Orthorhombic SnGe8C3 from first principles

SnGe8C3 was modelled from SnGe8Si3 (Pmm2; itself made from Ge by substitution) by replacing Si by C.

How was it computed?
The geometry is from r2SCAN (our DFT code, 500 eV cutoff) under symmetry constraints. Values from the hybrid HSE06 (our DFT code) and PBEsol (our DFT code) follow a separate relaxation.

Computing times, on virtual CPUs of a shared AMD EPYC server
Method | k-points | One run
r2SCAN (our DFT code) | 9×9×2 | 2.7 min on 1 CPU
PBEsol (our DFT code) | 9×9×2 | 91 s on 1 CPU
r2SCAN+SOC (our DFT code) | 9×9×2 | 3 min on 4 CPUs
v2-sregTM (VASP) | 9×9×2 | not given
HSE06 (our DFT code) | 9×9×2 | 85 s on 8 CPUs
HSEsol (our DFT code) | 9×9×2 | 1.7 min on 6 CPUs
One run is the wall time to compute the 12-atom cell from scratch, at fixed geometry with those k-points, plus any analysis of its bands, orbitals and charges, which differs between methods.

A machine-learned potential finds that this structure, once disturbed, distorts and gains at least 200 meV per atom. The formation energy's elemental references include diamond-cubic C. HSE06 tends to make a metal's bands too wide and its moments too large, so a GGA is often nearer to measurement. The density of states is a broadened average over interpolated bands, and can be 20% or more from the value at the Fermi level itself.

What does the calculation predict?
Formation energy (eV/atom): r2SCAN gives 0.755, HSE06 gives 0.816, PBEsol gives 0.734
Volume per atom (Å³): r2SCAN gives 18.14, HSE06 gives 18.05, PBEsol gives 17.95
Density of states within 0.4 eV of E_F (states/eV per atom): r2SCAN gives 0.16, HSE06 gives 0.12, PBEsol gives 0.25
Highest phonon at Γ (cm⁻¹): r2SCAN gives 683, PBEsol gives 708

It has no band gap in r2SCAN. It has none in HSE06 or HSEsol either.

What is known of its stability?
At 0 K, r2SCAN finds it unstable, with imaginary vibration at the zone centre (down to 658i cm⁻¹). In r2SCAN it is unstable against its elements.

Where are the atoms?
The crystal is orthorhombic, Pmm2 (No. 25), with a = 3.577 Å, b = 3.765 Å, c = 16.164 Å. Its sites are C 1b (0, 1/2, 0.2571), 1a (0, 0, 0.3097), 1b (0, 1/2, 0.9404); Ge 1a (0, 0, 0.0072), 1c (1/2, 0, 0.1020), 1d (1/2, 1/2, 0.1928), 1c (1/2, 0, 0.3732), 1d (1/2, 1/2, 0.4650), 1b (0, 1/2, 0.5611), 1a (0, 0, 0.6514), 1d (1/2, 1/2, 0.8752); Sn 1c (1/2, 0, 0.7649).